Relaxed structures: Si2N2O

In Si2N2O, one O atom in 6 was replaced by F, P or Cl. All runs used one cell of 30 atoms, in which the atoms and the lattice relaxed.

F substituting for O in Si2N2O (Cmc21), 1 in 6, spin-polarized, relaxed in PBEsol (VASP):
30
Lattice="4.5532 4.8806 -2.7821 -4.5532 4.8806 -2.7821 0 4.8558 5.5206" pbc="T T T"
N -2.446 6.774 -3.44
N 2.446 6.774 -3.44
N -2.789 4.337 -2.094
N 2.789 4.337 -2.094
Si -2.983 6.052 -1.957
Si 2.983 6.052 -1.957
O 0 13.415 -1.363
F 0 3.799 -1.235
O 0 8.594 -1.095
Si -1.825 3.588 -0.852
Si 1.825 3.588 -0.852
Si -1.596 8.405 -0.809
Si 1.596 8.405 -0.809
N -2.031 6.735 -0.675
N 2.031 6.735 -0.675
N -2.085 4.312 0.701
N 2.085 4.312 0.701
N -2.002 9.175 0.693
N 2.002 9.175 0.693
Si -1.611 5.97 0.83
Si 1.611 5.97 0.83
Si -1.598 10.847 0.799
Si 1.598 10.847 0.799
O 0 11.081 1.023
O 0 1.572 1.065
O 0 6.145 1.093
Si -2.991 8.403 1.888
Si 2.991 8.403 1.888
N -2.506 6.751 2.095
N 2.506 6.751 2.095

P substituting for O in Si2N2O (Cmc21), 1 in 6, spin-polarized, relaxed in PBEsol (VASP):
30
Lattice="4.576 4.8687 -2.7674 -4.576 4.8687 -2.7674 0 4.8421 5.4878" pbc="T T T"
N -2.446 6.744 -3.384
N 2.446 6.744 -3.384
P 0 3.86 -1.992
N -2.903 4.315 -2.025
N 2.903 4.315 -2.025
Si -3.021 6.034 -1.91
Si 3.021 6.034 -1.91
O 0 13.374 -1.375
O 0 8.582 -1.069
Si -1.838 3.571 -0.841
Si 1.838 3.571 -0.841
Si -1.601 8.379 -0.791
Si 1.601 8.379 -0.791
N -2.027 6.707 -0.65
N 2.027 6.707 -0.65
N -2.08 4.295 0.716
N 2.08 4.295 0.716
N -2.022 9.148 0.708
N 2.022 9.148 0.708
Si -1.599 10.812 0.822
Si 1.599 10.812 0.822
Si -1.612 5.952 0.86
Si 1.612 5.952 0.86
O 0 11.053 1.023
O 0 1.63 1.087
O 0 6.126 1.124
Si -3.026 8.384 1.903
Si 3.026 8.384 1.903
N -2.526 6.734 2.107
N 2.526 6.734 2.107

Cl substituting for O in Si2N2O (Cmc21), 1 in 6, spin-polarized, relaxed in PBEsol (VASP):
30
Lattice="4.6322 4.8773 -2.7857 -4.6322 4.8773 -2.7857 0 4.8374 5.501" pbc="T T T"
N -2.352 6.776 -3.394
N 2.352 6.776 -3.394
N -3.067 4.364 -2.103
N 3.067 4.364 -2.103
Si -3.076 6.096 -1.969
Si 3.076 6.096 -1.969
Cl 0 3.897 -1.462
O 0 13.266 -1.491
O 0 8.497 -1.002
Si -2.108 3.602 -0.86
Si 2.108 3.602 -0.86
Si -1.612 8.367 -0.78
Si 1.612 8.367 -0.78
N -2.103 6.711 -0.655
N 2.103 6.711 -0.655
N -2.225 4.315 0.712
N 2.225 4.315 0.712
N -2.063 9.153 0.702
N 2.063 9.153 0.702
Si -1.641 5.943 0.841
Si 1.641 5.943 0.841
Si -1.614 10.81 0.782
Si 1.614 10.81 0.782
O 0 11.001 0.897
O 0 1.732 0.976
O 0 6.044 1.053
Si -3.093 8.373 1.861
Si 3.093 8.373 1.861
N -2.51 6.752 2.116
N 2.51 6.752 2.116
